Relaxed structures: HfIrGe

Films of HfIrGe were cut with (10-10) or (11-20) faces. Each has the bulk's composition, and bare surfaces. Indices refer to the conventional cell of the ordered crystal (P63mc). The in-plane lattice was held at the bulk's, and all atoms relaxed.

The (10-10) surface of HfIrGe (P63mc), 11.0 Å film, relaxed in r2SCAN:
18
Lattice="4.2486 0 0 0 6.5885 0 0 0 22.809" pbc="T T F"
Ge 0 4.809 6.516
Ir 0 2.284 6.722
Hf 2.124 0.066 7.364
Hf 2.124 3.393 8.066
Ge 0 1.227 8.886
Ir 0 5.25 9.052
Ir 2.124 1.452 10.103
Ge 2.124 5.421 10.285
Hf 0 3.299 10.977
Hf 0 0.005 11.832
Ge 2.124 2.127 12.524
Ir 2.124 4.746 12.706
Ir 0 1.956 13.757
Ge 0 4.521 13.923
Hf 2.124 0.099 14.743
Hf 2.124 3.36 15.445
Ir 0 5.578 16.087
Ge 0 1.514 16.293

The (10-10) surface of HfIrGe (P63mc), 11.0 Å film, relaxed in PBEsol:
18
Lattice="4.2476 0 0 0 6.4709 0 0 0 22.809" pbc="T T F"
Ge 0 4.74 6.508
Ir 0 2.221 6.729
Hf 2.124 0.106 7.36
Hf 2.124 3.344 8.065
Ge 0 1.209 8.907
Ir 0 5.159 9.04
Ir 2.124 1.431 10.116
Ge 2.124 5.291 10.268
Hf 0 3.215 10.986
Hf 0 6.451 11.823
Ge 2.124 2.055 12.541
Ir 2.124 4.667 12.693
Ir 0 1.924 13.769
Ge 0 4.445 13.902
Hf 2.124 0.109 14.744
Hf 2.124 3.341 15.449
Ir 0 5.456 16.08
Ge 0 1.504 16.301

The (11-20) surface of HfIrGe (P63mc), 10.6 Å film, relaxed in r2SCAN:
30
Lattice="6.5885 0 0 0 7.3588 0 0 0 21.4948" pbc="T T F"
Ge 2.601 1.509 6.263
Ge 5.896 5.85 6.263
Ir 5.014 0.829 6.676
Ir 1.72 6.529 6.676
Hf 6.546 2.972 6.819
Hf 3.252 4.386 6.819
Ge 4.391 2.443 8.596
Ir 1.85 2.479 8.608
Ge 1.097 4.915 8.596
Ir 5.144 4.88 8.608
Hf 6.586 0.345 8.764
Hf 3.292 7.014 8.764
Ge 2.044 1.233 10.747
Ir 4.73 1.268 10.747
Hf 6.547 3.279 10.747
Hf 3.253 4.08 10.747
Ir 1.435 6.09 10.747
Ge 5.338 6.126 10.747
Hf 6.586 0.345 12.731
Hf 3.292 7.014 12.731
Ge 4.391 2.443 12.899
Ir 1.85 2.479 12.886
Ge 1.097 4.915 12.899
Ir 5.144 4.88 12.886
Hf 6.546 2.972 14.676
Hf 3.252 4.386 14.676
Ir 5.014 0.829 14.819
Ir 1.72 6.529 14.819
Ge 2.601 1.509 15.232
Ge 5.896 5.85 15.232

The (11-20) surface of HfIrGe (P63mc), 10.6 Å film, relaxed in PBEsol:
30
Lattice="6.4709 0 0 0 7.3571 0 0 0 21.4948" pbc="T T F"
Ge 2.518 1.513 6.271
Ge 5.753 5.844 6.271
Ir 4.905 0.829 6.67
Ir 1.67 6.528 6.67
Hf 6.441 2.976 6.809
Hf 3.205 4.381 6.809
Ge 4.336 2.44 8.598
Ir 1.82 2.477 8.62
Ge 1.1 4.917 8.598
Ir 5.055 4.88 8.62
Hf 0.011 0.354 8.759
Hf 3.247 7.004 8.759
Ge 2.009 1.226 10.747
Ir 4.642 1.257 10.747
Hf 6.443 3.273 10.747
Hf 3.208 4.085 10.747
Ir 1.406 6.1 10.747
Ge 5.244 6.131 10.747
Hf 0.011 0.354 12.736
Hf 3.247 7.004 12.736
Ge 4.336 2.44 12.897
Ir 1.82 2.477 12.875
Ge 1.1 4.917 12.897
Ir 5.055 4.88 12.875
Hf 6.441 2.976 14.686
Hf 3.205 4.381 14.686
Ir 4.905 0.829 14.825
Ir 1.67 6.528 14.825
Ge 2.518 1.513 15.224
Ge 5.753 5.844 15.224
